Relaxed structures: CrAu3

In CrAu3, every Au atom was replaced by Cu, Ag or Pt. Each began in the structure of CrAu3, and the atoms and the lattice relaxed within its symmetry.

CrCu3 (I4/mmm), spin-polarized, not the ground state, relaxed in r2SCAN (VASP):
{"group": "I4/mmm", "cell": {"a": 3.71, "c": 14.514}, "sites": [["Cr", "4e", 0, 0, 0.1256], ["Cu", "4c", 0, 0.5, 0], ["Cu", "4d", 0, 0.5, 0.25], ["Cu", "4e", 0, 0, 0.3755]]}

CrAg3 (I4/mmm), spin-polarized, relaxed in PBEsol (VASP):
{"group": "I4/mmm", "cell": {"a": 4.043, "c": 16.008}, "sites": [["Ag", "4c", 0, 0.5, 0], ["Ag", "4d", 0, 0.5, 0.25], ["Ag", "4e", 0, 0, 0.3755], ["Cr", "4e", 0, 0, 0.1257]]}

CrAg3 (I4/mmm), spin-polarized, relaxed in r2SCAN (VASP):
{"group": "I4/mmm", "cell": {"a": 4.099, "c": 16.333}, "sites": [["Ag", "4c", 0, 0.5, 0], ["Ag", "4d", 0, 0.5, 0.25], ["Ag", "4e", 0, 0, 0.3752], ["Cr", "4e", 0, 0, 0.1253]]}

CrPt3 (I4/mmm), spin-polarized, relaxed in r2SCAN (VASP):
{"group": "I4/mmm", "cell": {"a": 3.899, "c": 15.644}, "sites": [["Cr", "4e", 0, 0, 0.1263], ["Pt", "4c", 0, 0.5, 0], ["Pt", "4d", 0, 0.5, 0.25], ["Pt", "4e", 0, 0, 0.3762]]}

CrPt3 (I4/mmm), held on the lattice of CrAu3, spin-polarized, relaxed in PBEsol (VASP):
{"group": "I4/mmm", "cell": {"a": 4.052, "c": 15.978}, "sites": [["Cr", "4e", 0, 0, 0.1272], ["Pt", "4c", 0, 0.5, 0], ["Pt", "4d", 0, 0.5, 0.25], ["Pt", "4e", 0, 0, 0.3765]]}

CrPt3 (I4/mmm), held on the lattice of CrAu3, spin-polarized, relaxed in r2SCAN (VASP):
{"group": "I4/mmm", "cell": {"a": 4.102, "c": 16.211}, "sites": [["Cr", "4e", 0, 0, 0.1256], ["Pt", "4c", 0, 0.5, 0], ["Pt", "4d", 0, 0.5, 0.25], ["Pt", "4e", 0, 0, 0.3763]]}
